Relaxed structures: V3Rh5

One point defect at a time was put into V3Rh5: V vacancy (site 1 of 3); Rh vacancy (site 1 of 3); Rh vacancy (site 3 of 3). The perfect cell has 32 atoms. Its lattice was held, and the atoms relaxed.

A neutral V vacancy (site 1 of 3) in V3Rh5 (Amm2), 32-atom cell, spin-polarized, relaxed in r2SCAN:
{"group": "Cmm2", "cell": {"a": 8.579, "b": 10.792, "c": 9.273}, "sites": [["Rh", "4c", 0.25, 0.25, 0.3322], ["Rh", "4d", 0.25, 0, 0.8351], ["Rh", "4e", 0, 0.1238, 0.7591], ["Rh", "4e", 0, 0.124, 0.2569], ["Rh", "4e", 0, 0.3749, 0.2555], ["Rh", "4e", 0, 0.3749, 0.7575], ["Rh", "8f", 0.2474, 0.3766, 0.0759], ["Rh", "8f", 0.2497, 0.3744, 0.5784], ["V", "2a", 0, 0, 0.5072], ["V", "2b", 0, 0.5, 0.5046], ["V", "2b", 0, 0.5, 0.9962], ["V", "4c", 0.25, 0.25, 0.8271], ["V", "4d", 0.249, 0.5, 0.3266], ["V", "4e", 0, 0.2403, 0.01], ["V", "4e", 0, 0.2471, 0.5008]]}

A neutral V vacancy (site 1 of 3) in V3Rh5 (Amm2), 32-atom cell, spin-polarized, relaxed in PBEsol:
{"group": "Cmm2", "cell": {"a": 8.541, "b": 10.734, "c": 9.221}, "sites": [["Rh", "4c", 0.25, 0.25, 0.3326], ["Rh", "4d", 0.2495, 0.5, 0.8351], ["Rh", "4e", 0, 0.124, 0.2557], ["Rh", "4e", 0, 0.1241, 0.76], ["Rh", "4e", 0, 0.3746, 0.7585], ["Rh", "4e", 0, 0.3756, 0.2577], ["Rh", "8f", 0.2459, 0.3763, 0.0764], ["Rh", "8f", 0.2493, 0.375, 0.578], ["V", "2a", 0, 0, 0.5041], ["V", "2b", 0, 0.5, 0.5042], ["V", "2b", 0, 0.5, 0.9955], ["V", "4c", 0.25, 0.25, 0.8274], ["V", "4d", 0.2493, 0, 0.3283], ["V", "4e", 0, 0.245, 0.0074], ["V", "4e", 0, 0.2459, 0.5002]]}

A neutral Rh vacancy (site 1 of 3) in V3Rh5 (Amm2), 32-atom cell, spin-polarized, relaxed in r2SCAN:
{"group": "Cmm2", "cell": {"a": 8.579, "b": 10.792, "c": 9.273}, "sites": [["Rh", "2a", 0, 0, 0.8344], ["Rh", "4e", 0, 0.1246, 0.0809], ["Rh", "4e", 0, 0.1251, 0.5824], ["Rh", "4e", 0, 0.2488, 0.3327], ["Rh", "4e", 0, 0.3745, 0.5782], ["Rh", "4e", 0, 0.3774, 0.0667], ["Rh", "8f", 0.2397, 0.3772, 0.7647], ["Rh", "8f", 0.2473, 0.3751, 0.2548], ["V", "2a", 0, 0, 0.3261], ["V", "2b", 0, 0.5, 0.3235], ["V", "4c", 0.25, 0.25, 0.0053], ["V", "4c", 0.25, 0.25, 0.5003], ["V", "4d", 0.2444, 0, 0.0007], ["V", "4d", 0.2489, 0.5, 0.5064], ["V", "4e", 0, 0.2445, 0.8215]]}

A neutral Rh vacancy (site 1 of 3) in V3Rh5 (Amm2), 32-atom cell, spin-polarized, relaxed in PBEsol:
{"group": "Cmm2", "cell": {"a": 8.541, "b": 10.734, "c": 9.221}, "sites": [["Rh", "2a", 0, 0, 0.8342], ["Rh", "4e", 0, 0.1246, 0.5814], ["Rh", "4e", 0, 0.1255, 0.0795], ["Rh", "4e", 0, 0.2491, 0.3325], ["Rh", "4e", 0, 0.375, 0.5774], ["Rh", "4e", 0, 0.3771, 0.0658], ["Rh", "8f", 0.2398, 0.3764, 0.7657], ["Rh", "8f", 0.2477, 0.3755, 0.2554], ["V", "2a", 0, 0, 0.3276], ["V", "2b", 0, 0.5, 0.3261], ["V", "4c", 0.25, 0.25, 0.0054], ["V", "4c", 0.25, 0.25, 0.4993], ["V", "4d", 0.2451, 0, 0.001], ["V", "4d", 0.2499, 0.5, 0.5066], ["V", "4e", 0, 0.2442, 0.8213]]}

A neutral Rh vacancy (site 3 of 3) in V3Rh5 (Amm2), 32-atom cell, relaxed in r2SCAN:
31
Lattice="-4.2895 -5.3962 0 4.2895 -5.3962 0 0 0 9.2733" pbc="T T T"
V 0.024 -8.058 0.049
V -0.024 -2.661 0.049
Rh -2.145 -6.737 0.715
Rh 2.145 -6.75 0.722
Rh -2.145 -4.044 0.732
Rh 2.145 -4.043 0.731
Rh -0.009 -9.457 2.418
Rh 0.025 -6.76 2.404
Rh 0.009 -4.061 2.418
Rh -0.025 -1.364 2.404
V -2.145 -5.446 2.962
Rh -2.145 -8.073 3.104
V 2.145 -5.417 3.053
Rh -2.145 -2.772 3.181
V 0.047 -8.065 4.672
V -4.22 -5.412 4.691
V -0.069 -5.412 4.691
V -0.047 -2.669 4.672
Rh -2.145 -6.64 5.326
Rh 2.145 -6.682 5.378
Rh 2.145 -4 5.369
Rh 0.031 -9.442 6.963
Rh -0.021 -6.756 7.035
Rh -0.031 -4.046 6.963
Rh 0.021 -1.36 7.035
V -2.145 -2.819 7.559
Rh -2.145 -5.386 7.722
Rh 2.145 -5.395 7.737
V 2.145 -2.765 7.665
V -0.007 -10.768 9.262
V 0.007 -5.372 9.262

A neutral Rh vacancy (site 3 of 3) in V3Rh5 (Amm2), 32-atom cell, relaxed in PBEsol:
31
Lattice="-4.2706 -5.3671 0 4.2706 -5.3671 0 0 0 9.2205" pbc="T T T"
V 0.016 -8.035 0.04
V -0.016 -2.668 0.04
Rh -2.135 -6.703 0.712
Rh 2.135 -6.718 0.718
Rh -2.135 -4.024 0.729
Rh 2.135 -4.025 0.732
Rh -0.005 -9.403 2.398
Rh 0.02 -6.72 2.38
Rh 0.005 -4.036 2.398
Rh -0.02 -1.353 2.38
V -2.135 -5.41 2.965
Rh -2.135 -8.033 3.083
V 2.135 -5.387 3.051
Rh -2.135 -2.742 3.145
V 0.042 -8.028 4.644
V -0.042 -2.661 4.644
V -4.216 -5.377 4.66
V -0.054 -5.377 4.66
Rh 2.135 -6.652 5.343
Rh -2.135 -6.612 5.297
Rh 2.135 -3.981 5.343
Rh 0.029 -9.392 6.924
Rh -0.029 -4.025 6.924
Rh -0.015 -6.716 6.985
Rh 0.015 -1.349 6.985
V -2.135 -2.771 7.554
V 2.135 -2.722 7.631
Rh -2.135 -5.356 7.676
Rh 2.135 -5.363 7.691
V -0.007 -10.724 9.215
V 0.007 -5.357 9.215
